Relaxed structures: YNi2Al3

One point defect at a time was put into YNi2Al3: Al vacancy (site 1 of 2); Y vacancy (6-fold site); Y vacancy (18-fold site). The perfect cell has 36 atoms. Its lattice was held, and the atoms relaxed.

YNi2Al3 (P6/mmm), relaxed in r2SCAN:
{"group": "P6/mmm", "cell": {"a": 8.983, "c": 4.04}, "sites": [["Al", "3f", 0, 0.5, 0], ["Al", "6k", 0, 0.2968, 0.5], ["Ni", "6l", 0.1809, 0.3617, 0], ["Y", "1a", 0, 0, 0], ["Y", "2d", "1/3", "2/3", 0.5]]}

YNi2Al3 (P6/mmm), relaxed in r2SCAN+SOC:
{"group": "P6/mmm", "cell": {"a": 8.984, "c": 4.04}, "sites": [["Al", "3f", 0, 0.5, 0], ["Al", "6k", 0, 0.2967, 0.5], ["Ni", "6l", 0.1809, 0.3618, 0], ["Y", "1a", 0, 0, 0], ["Y", "2d", "1/3", "2/3", 0.5]]}

A neutral Al vacancy (site 1 of 2) in YNi2Al3 (P6/mmm), 36-atom cell, relaxed in r2SCAN:
{"group": "Cmmm", "cell": {"a": 8.983, "b": 15.558, "c": 8.08}, "sites": [["Al", "2c", 0, 0.5, 0.5], ["Al", "4e", 0.25, 0.25, 0], ["Al", "4f", 0.25, 0.25, 0.5], ["Al", "8o", 0.1958, 0.5, 0.2443], ["Al", "16r", 0.149, 0.148, 0.2507], ["Ni", "4i", 0, 0.1835, 0], ["Ni", "4j", 0, 0.1807, 0.5], ["Ni", "8p", 0.2346, 0.4103, 0], ["Ni", "8q", 0.2289, 0.4103, 0.5], ["Y", "2a", 0, 0, 0], ["Y", "2d", 0, 0, 0.5], ["Y", "8n", 0, 0.3324, 0.2508]]}

A neutral Al vacancy (site 1 of 2) in YNi2Al3 (P6/mmm), 36-atom cell, relaxed in PBEsol:
{"group": "Cmmm", "cell": {"a": 8.941, "b": 15.486, "c": 8.061}, "sites": [["Al", "2c", 0, 0.5, 0.5], ["Al", "4e", 0.25, 0.25, 0], ["Al", "4f", 0.25, 0.25, 0.5], ["Al", "8o", 0.1909, 0.5, 0.2423], ["Al", "16r", 0.1493, 0.1472, 0.2508], ["Ni", "4i", 0, 0.1831, 0], ["Ni", "4j", 0, 0.1807, 0.5], ["Ni", "8p", 0.2323, 0.4097, 0], ["Ni", "8q", 0.2281, 0.4106, 0.5], ["Y", "2a", 0, 0, 0], ["Y", "2d", 0, 0, 0.5], ["Y", "8n", 0, 0.3315, 0.2511]]}

A neutral Al vacancy (site 1 of 2) in YNi2Al3 (P6/mmm), 36-atom cell, relaxed in r2SCAN+SOC:
{"group": "Cmmm", "cell": {"a": 8.984, "b": 15.56, "c": 8.079}, "sites": [["Al", "2c", 0, 0.5, 0.5], ["Al", "4e", 0.25, 0.25, 0], ["Al", "4f", 0.25, 0.25, 0.5], ["Al", "8o", 0.1958, 0.5, 0.2443], ["Al", "16r", 0.149, 0.1479, 0.2507], ["Ni", "4i", 0, 0.1835, 0], ["Ni", "4j", 0, 0.1807, 0.5], ["Ni", "8p", 0.2347, 0.4103, 0], ["Ni", "8q", 0.2289, 0.4103, 0.5], ["Y", "2a", 0, 0, 0], ["Y", "2d", 0, 0, 0.5], ["Y", "8n", 0, 0.3324, 0.2509]]}

A neutral Y vacancy (6-fold site) in YNi2Al3 (P6/mmm), 36-atom cell, relaxed in r2SCAN:
{"group": "P6/mmm", "cell": {"a": 8.983, "c": 8.08}, "sites": [["Al", "3f", 0, 0.5, 0], ["Al", "3g", 0, 0.5, 0.5], ["Al", "12n", 0, 0.2966, 0.2488], ["Ni", "6l", 0.1784, 0.3569, 0], ["Ni", "6m", 0.1792, 0.3584, 0.5], ["Y", "1b", 0, 0, 0.5], ["Y", "4h", "1/3", "2/3", 0.2458]]}

A neutral Y vacancy (6-fold site) in YNi2Al3 (P6/mmm), 36-atom cell, relaxed in PBEsol:
{"group": "P6/mmm", "cell": {"a": 8.941, "c": 8.061}, "sites": [["Al", "3f", 0, 0.5, 0], ["Al", "3g", 0, 0.5, 0.5], ["Al", "12n", 0, 0.2965, 0.2488], ["Ni", "6l", 0.1789, 0.3577, 0], ["Ni", "6m", 0.1796, 0.3591, 0.5], ["Y", "1b", 0, 0, 0.5], ["Y", "4h", "1/3", "2/3", 0.2456]]}

A neutral Y vacancy (6-fold site) in YNi2Al3 (P6/mmm), 36-atom cell, relaxed in r2SCAN+SOC:
{"group": "P6/mmm", "cell": {"a": 8.984, "c": 8.079}, "sites": [["Al", "3f", 0, 0.5, 0], ["Al", "3g", 0, 0.5, 0.5], ["Al", "12n", 0, 0.2965, 0.2488], ["Ni", "6l", 0.1785, 0.357, 0], ["Ni", "6m", 0.1792, 0.3584, 0.5], ["Y", "1b", 0, 0, 0.5], ["Y", "4h", "1/3", "2/3", 0.2458]]}

A neutral Y vacancy (18-fold site) in YNi2Al3 (P6/mmm), 36-atom cell, relaxed in r2SCAN:
{"group": "P-6m2", "cell": {"a": 8.983, "c": 8.08}, "sites": [["Al", "6l", 0.2978, 0.0009, 0], ["Al", "6m", 0.004, 0.3028, 0.5], ["Al", "6n", 0.5002, 0.0003, 0.2482], ["Ni", "6n", 0.1795, 0.3589, 0.248], ["Ni", "6n", 0.362, 0.181, 0.2513], ["Y", "1c", "1/3", "2/3", 0], ["Y", "1e", "2/3", "1/3", 0], ["Y", "1f", "2/3", "1/3", 0.5], ["Y", "2g", 0, 0, 0.2467]]}

A neutral Y vacancy (18-fold site) in YNi2Al3 (P6/mmm), 36-atom cell, relaxed in PBEsol:
{"group": "P-6m2", "cell": {"a": 8.941, "c": 8.061}, "sites": [["Al", "6l", 0.2978, 0.0009, 0], ["Al", "6m", 0.0038, 0.3024, 0.5], ["Al", "6n", 0.0002, 0.5001, 0.2485], ["Ni", "6n", 0.1795, 0.3591, 0.2476], ["Ni", "6n", 0.3628, 0.1814, 0.2512], ["Y", "1c", "1/3", "2/3", 0], ["Y", "1e", "2/3", "1/3", 0], ["Y", "1f", "2/3", "1/3", 0.5], ["Y", "2g", 0, 0, 0.2479]]}

A neutral Y vacancy (18-fold site) in YNi2Al3 (P6/mmm), 36-atom cell, relaxed in r2SCAN+SOC:
{"group": "P-6m2", "cell": {"a": 8.984, "c": 8.079}, "sites": [["Al", "6l", 0.004, 0.3028, 0], ["Al", "6m", 0.2978, 0.0009, 0.5], ["Al", "6n", 0.5002, 0.0004, 0.2518], ["Ni", "6n", 0.1795, 0.359, 0.252], ["Ni", "6n", 0.362, 0.181, 0.2487], ["Y", "1d", "1/3", "2/3", 0.5], ["Y", "1e", "2/3", "1/3", 0], ["Y", "1f", "2/3", "1/3", 0.5], ["Y", "2g", 0, 0, 0.2533]]}
